Computed properties of Mg3La2YAg3 (Amm2)

This crystal was built from MgLaAg (P-62m) by replacing 33.3% of the La by Y in an ordered pattern.

VASP relaxed the cell in r2SCAN, with PBE PAW potentials (Mg, Y_sv, Ag, La), a 450 eV cutoff, Gaussian smearing of 0.1 eV. That geometry also served for the hybrid HSE06 (VASP). A copy was also relaxed with PBEsol (VASP) and the machine-learned potential PET-OMat-S.

Computing times, on virtual CPUs of a shared Intel Xeon server
Method | k-points | One run
r2SCAN (VASP) | 4×4×7 | 4.2 min on 2 CPUs
PBEsol (VASP) | 4×4×7 | 4.1 min on 1 CPU
LAK (VASP) | 4×4×7 | 5.9 min on 2 CPUs
HSE06 (VASP) | 4×4×8 | 9.9 min on 16 CPUs
HSE12 (VASP) | 4×4×8 | 13 min on 16 CPUs
PET-OMat-S | n/a | under 1 s on 1 CPU
One run is the wall time to compute the 9-atom cell from scratch, at fixed geometry with those k-points, plus any analysis of its bands, orbitals and charges, which differs between methods. HSE06 (VASP) takes its exact exchange from every second k-point along each axis. HSE12 (VASP) takes its exact exchange from every second k-point along each axis.

HSE06 tends to make a metal's bands too wide and its moments too large, so a GGA is often nearer to measurement. The density of states is a broadened average over interpolated bands, and can be 20% or more from the value at the Fermi level itself.

data_Mg3La2YAg3
_symmetry_space_group_name_H-M 'Amm2'
_symmetry_Int_Tables_number 38
_cell_length_a 4.316
_cell_length_b 13.612
_cell_length_c 7.755
_cell_angle_alpha 90
_cell_angle_beta 90
_cell_angle_gamma 90
loop_
_atom_site_label
_atom_site_fract_x
_atom_site_fract_y
_atom_site_fract_z
Mg1 0.5 0 0.7584
Mg2 0.5 0.1158 0.1227
Ag1 0 0 0.0067
Ag2 0.5 0.1598 0.4963
Y1 0 0 0.4152
La1 0 0.292 0.2908

At 0 K, PET-OMat-S finds no imaginary vibration in a supercell of 18 atoms.

Formation energy (eV/atom): r2SCAN gives −0.278, PBEsol gives −0.262, PET-OMat-S gives −0.281
Volume per atom (Å³): r2SCAN gives 25.31, PBEsol gives 24.35, PET-OMat-S gives 25.53
Bulk modulus (GPa): PET-OMat-S gives 48
Density of states within 0.4 eV of E_F (states/eV per atom): r2SCAN gives 0.87, HSE06 gives 0.71, PBEsol gives 0.93

It has no band gap in r2SCAN. It has none in HSE06 or HSE12 either. WC in the program GPAW has no result, as it didn't converge within the allowed steps.